Relaxed structures: YN

Shear strain was applied to YN between [001] and [110]. The strain is the decrease of the right angle between them, in hundredths of a radian. Only the atoms relaxed in the strained cells.

YN (Fm-3m), +1.12% shear strain between [001] and [110], relaxed in HSE06 (our DFT code):
{"group": "C2/m", "cell": {"a": 5.947, "b": 3.452, "c": 3.452, "beta": 124.84}, "sites": [["N", "2d", 0, 0.5, 0.5], ["Y", "2a", 0, 0, 0]]}

YN (Fm-3m), +1.12% shear strain between [001] and [110], relaxed in PBEsol (our DFT code):
{"group": "C2/m", "cell": {"a": 5.917, "b": 3.434, "c": 3.434, "beta": 124.84}, "sites": [["N", "2d", 0, 0.5, 0.5], ["Y", "2a", 0, 0, 0]]}

YN (Fm-3m), +1.12% shear strain between [001] and [110], relaxed in r2SCAN (our DFT code):
{"group": "C2/m", "cell": {"a": 5.964, "b": 3.462, "c": 3.462, "beta": 124.84}, "sites": [["N", "2d", 0, 0.5, 0.5], ["Y", "2a", 0, 0, 0]]}

YN (Fm-3m), +1.12% shear strain between [001] and [110], relaxed in LDA (GPAW):
{"group": "C2/m", "cell": {"a": 5.86, "b": 3.401, "c": 3.401, "beta": 124.84}, "sites": [["N", "2d", 0, 0.5, 0.5], ["Y", "2a", 0, 0, 0]]}

YN (Fm-3m), +1.12% shear strain between [001] and [110], relaxed in WC (SIESTA):
{"group": "C2/m", "cell": {"a": 5.926, "b": 3.44, "c": 3.44, "beta": 124.84}, "sites": [["N", "2d", 0, 0.5, 0.5], ["Y", "2a", 0, 0, 0]]}

YN (Fm-3m), +2.25% shear strain between [001] and [110], relaxed in HSE06 (our DFT code):
{"group": "C2/m", "cell": {"a": 5.915, "b": 3.452, "c": 3.452, "beta": 124.4}, "sites": [["N", "2d", 0, 0.5, 0.5], ["Y", "2a", 0, 0, 0]]}

YN (Fm-3m), +2.25% shear strain between [001] and [110], relaxed in PBEsol (our DFT code):
{"group": "C2/m", "cell": {"a": 5.885, "b": 3.434, "c": 3.434, "beta": 124.4}, "sites": [["N", "2d", 0, 0.5, 0.5], ["Y", "2a", 0, 0, 0]]}

YN (Fm-3m), +2.25% shear strain between [001] and [110], relaxed in r2SCAN (our DFT code):
{"group": "C2/m", "cell": {"a": 5.933, "b": 3.462, "c": 3.462, "beta": 124.4}, "sites": [["N", "2d", 0, 0.5, 0.5], ["Y", "2a", 0, 0, 0]]}

YN (Fm-3m), +2.25% shear strain between [001] and [110], relaxed in LDA (GPAW):
{"group": "C2/m", "cell": {"a": 5.828, "b": 3.401, "c": 3.401, "beta": 124.4}, "sites": [["N", "2d", 0, 0.5, 0.5], ["Y", "2a", 0, 0, 0]]}

YN (Fm-3m), +2.25% shear strain between [001] and [110], relaxed in WC (SIESTA):
{"group": "C2/m", "cell": {"a": 5.895, "b": 3.44, "c": 3.44, "beta": 124.4}, "sites": [["N", "2d", 0, 0.5, 0.5], ["Y", "2a", 0, 0, 0]]}

YN (Fm-3m), +3.38% shear strain between [001] and [110], relaxed in HSE06 (our DFT code):
{"group": "C2/m", "cell": {"a": 5.884, "b": 3.452, "c": 3.452, "beta": 123.97}, "sites": [["N", "2d", 0, 0.5, 0.5], ["Y", "2a", 0, 0, 0]]}

YN (Fm-3m), +3.38% shear strain between [001] and [110], relaxed in PBEsol (our DFT code):
{"group": "C2/m", "cell": {"a": 5.853, "b": 3.434, "c": 3.435, "beta": 123.97}, "sites": [["N", "2d", 0, 0.5, 0.5], ["Y", "2a", 0, 0, 0]]}

YN (Fm-3m), +3.38% shear strain between [001] and [110], relaxed in r2SCAN (our DFT code):
{"group": "C2/m", "cell": {"a": 5.901, "b": 3.462, "c": 3.462, "beta": 123.97}, "sites": [["N", "2d", 0, 0.5, 0.5], ["Y", "2a", 0, 0, 0]]}

YN (Fm-3m), +3.38% shear strain between [001] and [110], relaxed in LDA (GPAW):
{"group": "C2/m", "cell": {"a": 5.797, "b": 3.401, "c": 3.401, "beta": 123.97}, "sites": [["N", "2d", 0, 0.5, 0.5], ["Y", "2a", 0, 0, 0]]}

YN (Fm-3m), +3.38% shear strain between [001] and [110], relaxed in WC (SIESTA):
{"group": "C2/m", "cell": {"a": 5.863, "b": 3.44, "c": 3.44, "beta": 123.97}, "sites": [["N", "2d", 0, 0.5, 0.5], ["Y", "2a", 0, 0, 0]]}
